Relaxed structures: In3AlO6

In In3AlO6, every In atom was replaced by Sc, Ga, Y or Bi. Each began in the structure of In3AlO6, and the atoms and the lattice relaxed within its symmetry.

Y3AlO6 (R3), held on the lattice of In3AlO6, relaxed in PBE (VASP):
{"group": "R3", "cell": {"a": 5.392, "c": 14.259}, "sites": [["Al", "3a", 0, 0, 0.6515], ["O", "9b", 0.0275, 0.2873, 0.74], ["O", "9b", 0.0604, 0.719, 0.25], ["Y", "3a", 0, 0, 0.1437], ["Y", "3a", 0, 0, 0.3643], ["Y", "3a", 0, 0, 0.8704]]}
